Relaxed structures: Ti2NbCN2

One point defect at a time was put into Ti2NbCN2: C vacancy; Ti vacancy (next to 6 N). The perfect cell has 24 atoms. Its lattice was held, and the atoms relaxed.

Ti2NbCN2 (P3m1), relaxed in r2SCAN (VASP):
{"group": "P3m1", "cell": {"a": 3.058, "c": 7.514}, "sites": [["C", "1b", "1/3", "2/3", 0.1583], ["N", "1a", 0, 0, 0.8288], ["N", "1c", "2/3", "1/3", 0.5131], ["Nb", "1a", 0, 0, 0.3303], ["Ti", "1b", "1/3", "2/3", 0.6694], ["Ti", "1c", "2/3", "1/3", 0.0002]]}

A neutral C vacancy in Ti2NbCN2 (P3m1), 24-atom cell, relaxed in r2SCAN (VASP):
{"group": "P3m1", "cell": {"a": 6.116, "c": 7.514}, "sites": [["C", "3d", 0.0004, 0.5002, 0.8419], ["N", "1b", "1/3", "2/3", 0.1666], ["N", "1c", "2/3", "1/3", 0.4915], ["N", "3d", 0.1676, 0.3351, 0.4872], ["N", "3d", 0.332, 0.166, 0.1706], ["Nb", "1b", "1/3", "2/3", 0.6742], ["Nb", "3d", 0.3369, 0.1685, 0.6651], ["Ti", "1a", 0, 0, 0.3295], ["Ti", "1c", "2/3", "1/3", 0.9956], ["Ti", "3d", 0.0003, 0.5002, 0.3289], ["Ti", "3d", 0.172, 0.344, 0.0065]]}

A neutral C vacancy in Ti2NbCN2 (P3m1), 24-atom cell, relaxed in PBEsol (VASP):
{"group": "P3m1", "cell": {"a": 6.073, "c": 7.447}, "sites": [["C", "3d", 0.0003, 0.5002, 0.8419], ["N", "1b", "1/3", "2/3", 0.1663], ["N", "1c", "2/3", "1/3", 0.4916], ["N", "3d", 0.1673, 0.3345, 0.4886], ["N", "3d", 0.3319, 0.166, 0.1696], ["Nb", "1b", "1/3", "2/3", 0.6728], ["Nb", "3d", 0.3388, 0.1694, 0.6637], ["Ti", "1a", 0, 0, 0.3284], ["Ti", "1c", "2/3", "1/3", 0.9978], ["Ti", "3d", 0.0001, 0.5, 0.329], ["Ti", "3d", 0.1721, 0.3443, 0.0077]]}

A neutral Ti vacancy (next to 6 N) in Ti2NbCN2 (P3m1), 24-atom cell, relaxed in r2SCAN (VASP):
{"group": "P3m1", "cell": {"a": 6.116, "c": 7.514}, "sites": [["C", "1a", 0, 0, 0.8428], ["C", "3d", 0.5003, 0.0006, 0.8397], ["N", "1b", "1/3", "2/3", 0.172], ["N", "1c", "2/3", "1/3", 0.4867], ["N", "3d", 0.1734, 0.3468, 0.495], ["N", "3d", 0.3488, 0.1744, 0.1652], ["Nb", "1b", "1/3", "2/3", 0.6794], ["Nb", "3d", 0.3242, 0.1621, 0.6621], ["Ti", "1c", "2/3", "1/3", 0.994], ["Ti", "3d", 0.1627, 0.3255, 0.0079], ["Ti", "3d", 0.501, 0.002, 0.3284]]}

A neutral Ti vacancy (next to 6 N) in Ti2NbCN2 (P3m1), 24-atom cell, relaxed in PBEsol (VASP):
{"group": "P3m1", "cell": {"a": 6.073, "c": 7.447}, "sites": [["C", "1a", 0, 0, 0.8418], ["C", "3d", 0.5003, 0.0006, 0.8402], ["N", "1b", "1/3", "2/3", 0.1713], ["N", "1c", "2/3", "1/3", 0.4872], ["N", "3d", 0.1723, 0.3446, 0.4945], ["N", "3d", 0.3468, 0.1734, 0.1657], ["Nb", "1b", "1/3", "2/3", 0.678], ["Nb", "3d", 0.3266, 0.1633, 0.6617], ["Ti", "1c", "2/3", "1/3", 0.9945], ["Ti", "3d", 0.1632, 0.3264, 0.0088], ["Ti", "3d", 0.5011, 0.0022, 0.328]]}
